Relaxed structures: Ti3Co5Al4

Biaxial strain was applied to Ti3Co5Al4 in the (010) plane. Positive strain is tensile. Indices refer to the conventional cell of the ordered crystal (Pmm2). The atoms and the rest of the lattice relaxed, so that the only stress is the imposed one.

Ti3Co5Al4 (Pmm2), +1.5% biaxial strain in the (010) plane, spin-polarized, relaxed in PBEsol:
{"group": "Pmm2", "cell": {"a": 2.902, "b": 4.025, "c": 13.269}, "sites": [["Al", "1b", 0, 0.5, 0.5178], ["Al", "1b", 0, 0.5, 0.8306], ["Al", "1c", 0.5, 0, 0.1691], ["Al", "1d", 0.5, 0.5, 0.2929], ["Co", "1b", 0, 0.5, 0.136], ["Co", "1c", 0.5, 0, 0.5301], ["Co", "1c", 0.5, 0, 0.8336], ["Co", "1d", 0.5, 0.5, 0.6793], ["Co", "1d", 0.5, 0.5, 0.9805], ["Ti", "1a", 0, 0, 0.364], ["Ti", "1a", 0, 0, 0.6769], ["Ti", "1a", 0, 0, 0.9891]]}

Ti3Co5Al4 (Pmm2), +3% biaxial strain in the (010) plane, spin-polarized, relaxed in PBEsol:
{"group": "Pmm2", "cell": {"a": 2.945, "b": 3.974, "c": 13.466}, "sites": [["Al", "1b", 0, 0.5, 0.5215], ["Al", "1b", 0, 0.5, 0.8312], ["Al", "1c", 0.5, 0, 0.1652], ["Al", "1d", 0.5, 0.5, 0.2893], ["Co", "1b", 0, 0.5, 0.1335], ["Co", "1c", 0.5, 0, 0.5326], ["Co", "1c", 0.5, 0, 0.8336], ["Co", "1d", 0.5, 0.5, 0.6813], ["Co", "1d", 0.5, 0.5, 0.9794], ["Ti", "1a", 0, 0, 0.3661], ["Ti", "1a", 0, 0, 0.6785], ["Ti", "1a", 0, 0, 0.9879]]}

Ti3Co5Al4 (Pmm2), +4.5% biaxial strain in the (010) plane, spin-polarized, relaxed in PBEsol:
{"group": "Pmm2", "cell": {"a": 2.988, "b": 3.922, "c": 13.662}, "sites": [["Al", "1b", 0, 0.5, 0.5258], ["Al", "1b", 0, 0.5, 0.8318], ["Al", "1c", 0.5, 0, 0.1603], ["Al", "1d", 0.5, 0.5, 0.2855], ["Co", "1b", 0, 0.5, 0.1306], ["Co", "1c", 0.5, 0, 0.5354], ["Co", "1c", 0.5, 0, 0.8335], ["Co", "1d", 0.5, 0.5, 0.6832], ["Co", "1d", 0.5, 0.5, 0.9781], ["Ti", "1a", 0, 0, 0.3693], ["Ti", "1a", 0, 0, 0.6803], ["Ti", "1a", 0, 0, 0.9863]]}
